Relaxed structures: Mn2OsSi

Biaxial strain was applied to Mn2OsSi in the (100) plane. Positive strain is tensile. Indices refer to the conventional cell of the ordered crystal (Pmmm). On the tetragonal axes of the simpler crystal in which Mn and Os aren't told apart, (100) is of the type {001}. The atoms and the rest of the lattice relaxed, so that the only stress is the imposed one.

Mn2OsSi (Pmmm), spin-polarized, relaxed in OFR2 (VASP) (doubtful):
{"group": "Pmmm", "cell": {"a": 2.894, "b": 4.045, "c": 4.121}, "sites": [["Mn", "1a", 0, 0, 0], ["Mn", "1f", 0.5, 0.5, 0], ["Os", "1d", 0.5, 0, 0.5], ["Si", "1g", 0, 0.5, 0.5]]}

Mn2OsSi (Pmmm), -1.2% biaxial strain in the (100) plane, spin-polarized, relaxed in PBEsol (our DFT code) (doubtful):
{"group": "Pmmm", "cell": {"a": 2.926, "b": 3.974, "c": 4.057}, "sites": [["Mn", "1a", 0, 0, 0], ["Mn", "1f", 0.5, 0.5, 0], ["Os", "1d", 0.5, 0, 0.5], ["Si", "1g", 0, 0.5, 0.5]]}

Mn2OsSi (Pmmm), -1.2% biaxial strain in the (100) plane, spin-polarized, relaxed in r2SCAN (our DFT code) (doubtful):
{"group": "Pmmm", "cell": {"a": 2.95, "b": 4.031, "c": 4.101}, "sites": [["Mn", "1a", 0, 0, 0], ["Mn", "1f", 0.5, 0.5, 0], ["Os", "1d", 0.5, 0, 0.5], ["Si", "1g", 0, 0.5, 0.5]]}

Mn2OsSi (Pmmm), -1.2% biaxial strain in the (100) plane, spin-polarized, relaxed in OFR2 (VASP) (doubtful):
{"group": "Pmmm", "cell": {"a": 2.926, "b": 3.996, "c": 4.072}, "sites": [["Mn", "1a", 0, 0, 0], ["Mn", "1f", 0.5, 0.5, 0], ["Os", "1d", 0.5, 0, 0.5], ["Si", "1g", 0, 0.5, 0.5]]}

Mn2OsSi (Pmmm), +1.2% biaxial strain in the (100) plane, spin-polarized, relaxed in PBEsol (our DFT code) (doubtful):
{"group": "Pmmm", "cell": {"a": 2.861, "b": 4.071, "c": 4.156}, "sites": [["Mn", "1a", 0, 0, 0], ["Mn", "1f", 0.5, 0.5, 0], ["Os", "1d", 0.5, 0, 0.5], ["Si", "1g", 0, 0.5, 0.5]]}

Mn2OsSi (Pmmm), +1.2% biaxial strain in the (100) plane, spin-polarized, relaxed in r2SCAN (our DFT code) (doubtful):
{"group": "Pmmm", "cell": {"a": 2.892, "b": 4.129, "c": 4.2}, "sites": [["Mn", "1a", 0, 0, 0], ["Mn", "1f", 0.5, 0.5, 0], ["Os", "1d", 0.5, 0, 0.5], ["Si", "1g", 0, 0.5, 0.5]]}

Mn2OsSi (Pmmm), +2.4% biaxial strain in the (100) plane, spin-polarized, relaxed in PBEsol (our DFT code) (doubtful):
{"group": "Pmmm", "cell": {"a": 2.834, "b": 4.119, "c": 4.205}, "sites": [["Mn", "1a", 0, 0, 0], ["Mn", "1f", 0.5, 0.5, 0], ["Os", "1d", 0.5, 0, 0.5], ["Si", "1g", 0, 0.5, 0.5]]}

Mn2OsSi (Pmmm), +2.4% biaxial strain in the (100) plane, spin-polarized, relaxed in r2SCAN (our DFT code) (doubtful):
{"group": "Pmmm", "cell": {"a": 3.003, "b": 4.178, "c": 4.25}, "sites": [["Mn", "1a", 0, 0, 0], ["Mn", "1f", 0.5, 0.5, 0], ["Os", "1d", 0.5, 0, 0.5], ["Si", "1g", 0, 0.5, 0.5]]}

Mn2OsSi (Pmmm), +2.4% biaxial strain in the (100) plane, spin-polarized, relaxed in OFR2 (VASP) (doubtful):
{"group": "Pmmm", "cell": {"a": 2.841, "b": 4.141, "c": 4.22}, "sites": [["Mn", "1a", 0, 0, 0], ["Mn", "1f", 0.5, 0.5, 0], ["Os", "1d", 0.5, 0, 0.5], ["Si", "1g", 0, 0.5, 0.5]]}

Mn2OsSi (Pmmm), +2.4% biaxial strain in the (100) plane, other dimensions held, spin-polarized, relaxed in PBEsol (our DFT code) (doubtful):
{"group": "Pmmm", "cell": {"a": 2.891, "b": 4.119, "c": 4.205}, "sites": [["Mn", "1a", 0, 0, 0], ["Mn", "1f", 0.5, 0.5, 0], ["Os", "1d", 0.5, 0, 0.5], ["Si", "1g", 0, 0.5, 0.5]]}

Mn2OsSi (Pmmm), +2.4% biaxial strain in the (100) plane, other dimensions held, spin-polarized, relaxed in r2SCAN (our DFT code) (doubtful):
{"group": "Pmmm", "cell": {"a": 2.918, "b": 4.178, "c": 4.25}, "sites": [["Mn", "1a", 0, 0, 0], ["Mn", "1f", 0.5, 0.5, 0], ["Os", "1d", 0.5, 0, 0.5], ["Si", "1g", 0, 0.5, 0.5]]}

Mn2OsSi (Pmmm), +2.4% biaxial strain in the (100) plane, other dimensions held, spin-polarized, relaxed in OFR2 (VASP) (doubtful):
{"group": "Pmmm", "cell": {"a": 2.894, "b": 4.141, "c": 4.22}, "sites": [["Mn", "1a", 0, 0, 0], ["Mn", "1f", 0.5, 0.5, 0], ["Os", "1d", 0.5, 0, 0.5], ["Si", "1g", 0, 0.5, 0.5]]}
